Relaxed structures: PtCu15

In PtCu15, every Cu atom was replaced by Ag or Cd. Each began in the structure of PtCu15, and the atoms and the lattice relaxed within its symmetry.

PtCu15 (P-6m2), relaxed in optPBE-vdW (VASP):
{"group": "P-6m2", "cell": {"a": 5.202, "c": 8.518}, "sites": [["Cu", "1b", 0, 0, 0.5], ["Cu", "2h", "1/3", "2/3", 0.2514], ["Cu", "3j", 0.5001, 0.0002, 0], ["Cu", "3k", 0.0008, 0.5004, 0.5], ["Cu", "6n", 0.3357, 0.1678, 0.2547], ["Pt", "1a", 0, 0, 0]]}

PtCu15 (P-6m2), relaxed in r2SCAN+SOC (our DFT code):
{"group": "P-6m2", "cell": {"a": 5.101, "c": 8.348}, "sites": [["Cu", "1b", 0, 0, 0.5], ["Cu", "2h", "1/3", "2/3", 0.2513], ["Cu", "3j", 0.5003, 0.0006, 0], ["Cu", "3k", 0.0009, 0.5005, 0.5], ["Cu", "6n", 0.3358, 0.1679, 0.2549], ["Pt", "1a", 0, 0, 0]]}

PtCu15 (P-6m2), relaxed in HSE06 (our DFT code):
{"group": "P-6m2", "cell": {"a": 5.185, "c": 8.432}, "sites": [["Cu", "1b", 0, 0, 0.5], ["Cu", "2h", "1/3", "2/3", 0.251], ["Cu", "3j", 0.5001, 0.0002, 0], ["Cu", "3k", 0.0006, 0.5003, 0.5], ["Cu", "6n", 0.3347, 0.1673, 0.254], ["Pt", "1a", 0, 0, 0]]}

PtAg15 (P-6m2), relaxed in optPBE-vdW (VASP):
{"group": "P-6m2", "cell": {"a": 5.863, "c": 9.608}, "sites": [["Ag", "1b", 0, 0, 0.5], ["Ag", "2h", "1/3", "2/3", 0.252], ["Ag", "3j", 0.0014, 0.5007, 0], ["Ag", "3k", 0.5008, 0.0017, 0.5], ["Ag", "6n", 0.3313, 0.1657, 0.2479], ["Pt", "1a", 0, 0, 0]]}

PtAg15 (P-6m2), relaxed in r2SCAN+SOC (our DFT code):
{"group": "P-6m2", "cell": {"a": 5.784, "c": 9.465}, "sites": [["Ag", "1b", 0, 0, 0.5], ["Ag", "2h", "1/3", "2/3", 0.2521], ["Ag", "3j", 0.0014, 0.5007, 0], ["Ag", "3k", 0.5009, 0.0018, 0.5], ["Ag", "6n", 0.3313, 0.1656, 0.2479], ["Pt", "1a", 0, 0, 0]]}

PtAg15 (P-6m2), relaxed in HSE06 (our DFT code):
{"group": "P-6m2", "cell": {"a": 5.834, "c": 9.527}, "sites": [["Ag", "1b", 0, 0, 0.5], ["Ag", "2h", "1/3", "2/3", 0.252], ["Ag", "3j", 0.0017, 0.5008, 0], ["Ag", "3k", 0.5009, 0.0018, 0.5], ["Ag", "6n", 0.3306, 0.1653, 0.2474], ["Pt", "1a", 0, 0, 0]]}

PtCd15 (P-6m2), relaxed in PBEsol (our DFT code):
{"group": "P-6m2", "cell": {"a": 6.106, "c": 9.826}, "sites": [["Cd", "1b", 0, 0, 0.5], ["Cd", "2h", "1/3", "2/3", 0.2577], ["Cd", "3j", 0.0078, 0.5039, 0], ["Cd", "3k", 0.5032, 0.0064, 0.5], ["Cd", "6n", 0.3274, 0.1637, 0.2399], ["Pt", "1a", 0, 0, 0]]}

PtCd15 (P-6m2), relaxed in optPBE-vdW (VASP):
{"group": "P-6m2", "cell": {"a": 6.299, "c": 10.2}, "sites": [["Cd", "1b", 0, 0, 0.5], ["Cd", "2h", "1/3", "2/3", 0.2598], ["Cd", "3j", 0.0095, 0.5047, 0], ["Cd", "3k", 0.5042, 0.0084, 0.5], ["Cd", "6n", 0.327, 0.1635, 0.2377], ["Pt", "1a", 0, 0, 0]]}

PtCd15 (P-6m2), relaxed in r2SCAN+SOC (our DFT code):
{"group": "P-6m2", "cell": {"a": 6.188, "c": 9.855}, "sites": [["Cd", "1b", 0, 0, 0.5], ["Cd", "2h", "1/3", "2/3", 0.258], ["Cd", "3j", 0.0088, 0.5044, 0], ["Cd", "3k", 0.5036, 0.0072, 0.5], ["Cd", "6n", 0.3264, 0.1632, 0.2392], ["Pt", "1a", 0, 0, 0]]}

PtCd15 (P-6m2), relaxed in HSE06 (our DFT code):
{"group": "P-6m2", "cell": {"a": 6.225, "c": 9.947}, "sites": [["Cd", "1b", 0, 0, 0.5], ["Cd", "2h", "1/3", "2/3", 0.2578], ["Cd", "3j", 0.0086, 0.5043, 0], ["Cd", "3k", 0.5035, 0.0069, 0.5], ["Cd", "6n", 0.3259, 0.163, 0.2385], ["Pt", "1a", 0, 0, 0]]}
